Crystal record: ErNi3P2 (P6/mmm)

The starting structure is that of LaRh3Si2 (Imma), with La replaced by Er, Rh replaced by Ni, and Si replaced by P.

VASP relaxed the atoms and the lattice in PBE, with PBE PAW potentials (P, Ni_pv, Er_3), a 520 eV cutoff, Gaussian smearing of 0.1 eV and 6×6×6 k-points along the computed cell's own vectors. The spins are collinear and spin–orbit coupling is left out, so no moment has an orbital part. An atom's moment is the part within a sphere round it, so the atoms' moments needn't add up to the cell's.

Computing times, on virtual CPUs of a shared server
Method | k-points | Work | Runs | Total CPU time
PBE (VASP) | 6×6×6 | 1 cell of 12 atoms, relaxed | 7 | 5.6 h
A total includes any relaxation, mostly from another method's geometry, and further runs for band edges, spin states, other properties or references, whose cells and meshes can differ.

The 4f electrons of Er are frozen in the core, as in Er³⁺, so no computed moment includes theirs. By Hund's rules the free ion has 9 μB, from spin and orbit together, and a crystal's field can lower that. The PBE formation energy is against the pure elements, each relaxed by the same method, and has no fitted corrections. In a test on known compounds, such values lay typically 0.05 eV per atom from measured enthalpies, and over 0.18 in one case of ten. It doesn't show whether the crystal is stable against other compounds.

The crystal is hexagonal, P6/mmm (No. 191), with a = 5.170 Å, c = 3.498 Å. These and the sites are of the conventional cell, and the computed one has 12 atoms.

Element | Site | Position | Spin moment in PBE, without the 4f electrons of Er (μB)
P | 2c | 1/3, 2/3, 0 | 0.00
Ni | 3g | 0, 1/2, 1/2 | 0.00
Er | 1a | 0, 0, 0 | 0.00

Property | Method and value
Net spin moment of the 12-atom cell, without the 4f electrons of Er | PBE gives 0.00 μB
Formation energy | PBE gives −0.747 eV/atom
Volume | PBE gives 13.49 Å³ per atom

In PBE the state given has no atom with a moment of 0.1 μB or more, and no gap or one of under 0.1 eV. Its spins started with sizes of 1.5 μB on Ni. The crystal was first relaxed from a start with parallel spins, and two other patterns of signs were then tried at that geometry. Both ended with much the same moments as the first. An order that wasn't tried may lie lower. The relaxation kept the symmetry of the atoms and their starting spins. Any distortions of under 0.02 Å were then averaged out. The crystal started in the space group Imma and ended in P6/mmm.